Computed properties of Cd2SnPbP4 (I-4)

Cd2SnPbP4 was derived from CdSnP2 (I-42d) by replacing 50% of the Sn by Pb in an ordered pattern.

Structure relaxed by r2SCAN in the program VASP. Relaxed separately: the hybrid HSE06 (VASP), PBEsol (VASP) and the machine-learned potential PET-MAD-S 1.6.

Computing times, on virtual CPUs of a shared Intel Xeon server
Method | k-points | One run
r2SCAN (VASP) | 6×6×6 | not given
r2SCAN (GPAW) | 6×6×6 | 10 min on 8 CPUs
PBEsol (VASP) | 6×6×6 | not given
LAK (VASP) | 6×6×6 | not given
MS1 (VASP) | 6×6×6 | not given
HSE06 (VASP) | 3×3×3 | not given
HSEsol (VASP) | 3×3×3 | not given
PET-MAD-S 1.6 | n/a | under 1 s on 1 CPU
One run is the wall time to compute the 8-atom cell from scratch, at fixed geometry with those k-points, plus any analysis of its bands, orbitals and charges, which differs between methods. Semilocal runs correct the energies, forces and stresses of HSE06 (VASP) and HSEsol (VASP) for a coarse k-mesh, and a single run's time leaves them out.

Spin-orbit coupling is left out of the properties listed below, though the crystal holds Pb. The formation energy's elemental references include orthorhombic P. The HSE06 k-mesh is coarse, which can put its gap about 0.1 eV off.

The crystal is tetragonal (I-4). Its primitive cell in POSCAR format:
Cd2SnPbP4
1.0
-2.986 2.986 5.8947
2.986 -2.986 5.8947
2.986 2.986 -5.8947
P Cd Pb Sn
4 2 1 1
Direct
0.6272 0.6208 0.4916
0.3792 0.8708 0.0064
0.1292 0.1356 0.5084
0.8644 0.3728 0.9936
0.75 0.25 0.5
0 0 0
0.25 0.75 0.5
0.5 0.5 0

Cd has 4 P at 2.57 to 2.58 Å; Sn has 4 P at 2.52 Å.

Property | r2SCAN | HSE06 | PBEsol | PET-MAD-S 1.6
Band gap (eV) | 0.22 | 0.64 | 0.00 | n/a
Formation energy (eV/atom) | −0.076 | −0.046 | 0.019 | −0.083
Volume per atom (Å³) | 26.28 | 26.18 | 25.82 | 26.24
Bulk modulus (GPa) | 61 | n/a | 61 | 59
Harmonic-mean electron mass (m_e) | n/a | 0.052 | n/a | n/a
Harmonic-mean hole mass (m_e) | n/a | 0.13 | n/a | n/a
Shear modulus (GPa) | 29 | n/a | 27 | 25
Debye temperature from elasticity (K) | 261 | n/a | 253 | 242

The r2SCAN gap is so narrow that the bands may be crossed or inverted.

At 0 K, PBEsol finds no imaginary vibration at the zone centre.